Crystal record: BaNb2O6 (C2/m)

BaNb2O6 was modelled from SrNb2O6 (C2/m) by replacing Sr by Ba.

Structure relaxed by r2SCAN in our DFT code. Also run on that structure: the hybrid HSE06 (our DFT code). Relaxed separately: PBEsol (our DFT code).

Computing times, on virtual CPUs of a shared AMD EPYC server
Method | k-points | One run
r2SCAN (our DFT code) | 7×7×4 | 50 s on 1 CPU
PBEsol (our DFT code) | 7×7×4 | 31 s on 1 CPU
SCAN (VASP) | 7×7×4 | not given
MGGAC (VASP) | 7×7×4 | not given
HSE06 (our DFT code) | 4×4×2 | 42 s on 1 CPU
DD-PBE0+SOC (our DFT code) | 4×4×2 | 2.4 min on 2 CPUs
HSE06+BSE (VASP) | 6×6×3 | not given
One run is the wall time to compute the 9-atom cell from scratch, at fixed geometry with those k-points, plus any analysis of its bands, orbitals and charges, which differs between methods. One run of DD-PBE0+SOC (our DFT code) leaves out the run for its permittivity. The time of a method with +BSE in its name includes its semilocal bands and screening, but not the run whose gap it borrows.

For the thermal conductivity, force constants were fitted to randomly displaced supercells, with k-meshes of their own, for the phonons' Boltzmann equation with three-phonon, four-phonon and isotope scattering. The crystal is perfect, ordered and at its 0 K volume, and conduction and scattering by electrons are left out. With r2SCAN or PBEsol, half of about 90 measured crystals came within a fifth and nine in ten within a factor of 2, not counting the softest and most anharmonic, for which no value is given. Heat that tunnels between modes is added, by Wigner's formula.

The crystal is monoclinic (C2/m). Its primitive cell in POSCAR format:
BaNb2O6
1.0
4.9556 -1.9547 0.0714
4.9556 1.9547 0.0714
-3.0274 0 7.2445
O Ba Nb
6 1 2
Direct
0.0082 0.0082 0.6656
0.9918 0.9918 0.3344
0.3022 0.3022 0.4371
0.6978 0.6978 0.5629
0.3103 0.3103 0.8448
0.6897 0.6897 0.1552
0 0 0
0.1744 0.1744 0.614
0.8256 0.8256 0.386

At 0 K, r2SCAN finds no imaginary vibration at the zone centre.

Property | Method and value
Band gap (eV) | r2SCAN gives 3.94, HSE06 gives 5.00, PBEsol gives 3.41
Formation energy (eV/atom) | r2SCAN gives −3.086, PBEsol gives −2.896
Volume per atom (Å³) | r2SCAN gives 15.69, PBEsol gives 15.46
Mean lattice thermal conductivity at 300 K (W/(m K)) | r2SCAN gives 3.78, PBEsol gives 3.32
Mean static permittivity | PBEsol gives 17.2

In r2SCAN the gap is indirect; the valence edge is mainly O p; the conduction edge is mainly Nb d. Excitons were added by the Bethe-Salpeter equation (HSE06+BSE, in VASP), on r2SCAN bands moved rigidly to the gap of HSE06. In tests, such excitons' binding energies lay 10 to 90% above those of published calculations. The ions are held still. In a polar crystal their screening weakens the real binding, at times severalfold if it is well under 1 eV. The equation's k-mesh and limited bands can put its refractive index 5% off, or 10% near the absorption edge. HSE06's gap is often 1 to 3 eV too narrow in a wide-gap crystal, and about 1 eV in a thin film, which puts the excitons too low by as much, and an index up to 15% too high. In HSE06+BSE, the lowest direct exciton's binding energy is 1.21 eV, the lowest bright exciton's energy is 4.42 eV and the mean refractive index at 589 nm is 2.06. The binding energy counts from the smallest direct gap, and that exciton is dark or weak.